Relaxed structures: Ga5N2As3

Biaxial strain was applied to Ga5N2As3 in the (100) plane. Positive strain is tensile. Indices refer to the conventional cell of the ordered crystal (C2). The atoms and the rest of the lattice relaxed, so that the only stress is the imposed one.

Ga5N2As3 (C2), relaxed in PBEsol (VASP):
{"group": "C2", "cell": {"a": 11.412, "b": 5.18, "c": 8.124, "beta": 134.01}, "sites": [["As", "2a", 0, 0.348, 0], ["As", "4c", 0.091, 0.8476, 0.7822], ["Ga", "2b", 0, 0.5173, 0.5], ["Ga", "4c", 0.14, 0.0961, 0.3506], ["Ga", "4c", 0.2139, 0.6506, 0.1418], ["N", "4c", 0.1957, 0.3481, 0.5834]]}

Ga5N2As3 (C2), relaxed in r2SCAN (GPAW):
{"group": "C2", "cell": {"a": 11.497, "b": 5.202, "c": 8.183, "beta": 134.21}, "sites": [["As", "2a", 0, 0.3486, 0], ["As", "4c", 0.091, 0.8477, 0.7831], ["Ga", "2b", 0, 0.5214, 0.5], ["Ga", "4c", 0.1383, 0.0964, 0.3486], ["Ga", "4c", 0.2136, 0.6475, 0.1404], ["N", "4c", 0.1956, 0.3485, 0.584]]}

Ga5N2As3 (C2), -1% biaxial strain in the (100) plane, relaxed in PBEsol (VASP):
{"group": "C2", "cell": {"a": 11.375, "b": 5.128, "c": 8.043, "beta": 133.3}, "sites": [["As", "2a", 0, 0.3483, 0], ["As", "4c", 0.0909, 0.8482, 0.7819], ["Ga", "2b", 0, 0.5158, 0.5], ["Ga", "4c", 0.1398, 0.0956, 0.3501], ["Ga", "4c", 0.2137, 0.6506, 0.1414], ["N", "4c", 0.1958, 0.3485, 0.5832]]}

Ga5N2As3 (C2), -2% biaxial strain in the (100) plane, relaxed in PBEsol (VASP):
{"group": "C2", "cell": {"a": 11.343, "b": 5.076, "c": 7.962, "beta": 132.61}, "sites": [["As", "2a", 0, 0.3488, 0], ["As", "4c", 0.0908, 0.8488, 0.7815], ["Ga", "2b", 0, 0.5141, 0.5], ["Ga", "4c", 0.1396, 0.0951, 0.3496], ["Ga", "4c", 0.2136, 0.6507, 0.1411], ["N", "4c", 0.196, 0.349, 0.583]]}

Ga5N2As3 (C2), -3% biaxial strain in the (100) plane, relaxed in PBEsol (VASP):
{"group": "C2", "cell": {"a": 11.313, "b": 5.024, "c": 7.881, "beta": 131.9}, "sites": [["As", "2a", 0, 0.3492, 0], ["As", "4c", 0.0906, 0.8494, 0.7811], ["Ga", "2b", 0, 0.5122, 0.5], ["Ga", "4c", 0.1395, 0.0946, 0.3491], ["Ga", "4c", 0.2135, 0.6506, 0.1408], ["N", "4c", 0.1961, 0.3496, 0.5828]]}

Ga5N2As3 (C2), -3% biaxial strain in the (100) plane, relaxed in r2SCAN (GPAW):
{"group": "C2", "cell": {"a": 11.398, "b": 5.046, "c": 7.937, "beta": 132.11}, "sites": [["As", "2a", 0, 0.3497, 0], ["As", "4c", 0.0909, 0.8494, 0.7823], ["Ga", "2b", 0, 0.5167, 0.5], ["Ga", "4c", 0.1376, 0.0948, 0.3469], ["Ga", "4c", 0.2132, 0.6474, 0.1395], ["N", "4c", 0.196, 0.3502, 0.5834]]}

Ga5N2As3 (C2), -3% biaxial strain in the (100) plane, other dimensions held, relaxed in PBEsol (VASP):
{"group": "C2", "cell": {"a": 11.248, "b": 5.024, "c": 7.881, "beta": 133.14}, "sites": [["As", "2a", 0, 0.3484, 0], ["As", "4c", 0.0904, 0.8493, 0.7799], ["Ga", "2b", 0, 0.5117, 0.5], ["Ga", "4c", 0.14, 0.0947, 0.3496], ["Ga", "4c", 0.2132, 0.6514, 0.14], ["N", "4c", 0.1957, 0.3496, 0.5825]]}
